Computed properties of BaPt3Ga4 (P4/mmm)

BaPt3Ga4 was modelled from SrPt3Ga4 (P4/mmm) by replacing Sr by Ba.

Structure relaxed by PBEsol in a DFT program. Relaxed separately: the hybrid HSE06.

Computing times, on virtual CPUs of a shared AMD EPYC server
Method | k-points | One run
PBEsol | 9×9×5 | 42 s on 1 CPU
r2SCAN | 9×9×5 | 64 s on 1 CPU
HSE06 | 7×7×4 | 36 s on 6 CPUs
One run is the wall time to compute the 8-atom cell from scratch, at fixed geometry with those k-points, plus any analysis of its bands, orbitals and charges, which differs between methods.

The resistivity is only the part that phonons cause in a perfect, ordered crystal, by the Boltzmann equation with harmonic phonons and no thermal expansion. In tests, half of 74 compounds measured 1.1 to 2 times r2SCAN's value, or 1.2 to 2.1 times PBEsol's, in part from their defects. A quarter measured more, carbides often several times as much, and a few about a third less than was computed. Spin-orbit coupling is left out, and can matter with Pt: in tests with Ta, W, Re, Ir and Pt, leaving it out put the resistivity 4 to 36% low. The mean over directions is the inverse of the mean conductivity, and is near a polycrystal's value. HSE06 tends to make a metal's bands too wide and its moments too large, so a GGA is often nearer to measurement.

The crystal is tetragonal (P4/mmm). Its primitive cell in JSON:
{"lattice_angstrom": [[4.3312, 0.0, 0.0], [0.0, 4.3312, 0.0], [0.0, 0.0, 8.2891]], "species": ["Ga", "Ga", "Ga", "Ga", "Ba", "Pt", "Pt", "Pt"], "fractional": [[0.0, 0.5, 0.3305], [0.0, 0.5, 0.6695], [0.5, 0.0, 0.3305], [0.5, 0.0, 0.6695], [0.0, 0.0, 0.0], [0.0, 0.0, 0.5], [0.5, 0.5, 0.1707], [0.5, 0.5, 0.8293]]}

Method | Formation energy (eV/atom) | Volume per atom (Å³) | Resistivity from phonons at 300 K (mean over directions), in μΩ cm | Bulk modulus (GPa)
PBEsol | −0.690 | 19.44 | 24.9 | 102
HSE06 | −0.797 | 19.94 | n/a | 85

It has no band gap in PBEsol, and the states at the Fermi level are mainly Ga p and Pt d. It has none in HSE06 either.

At 0 K, PBEsol finds no imaginary vibration in a supercell of 144 atoms.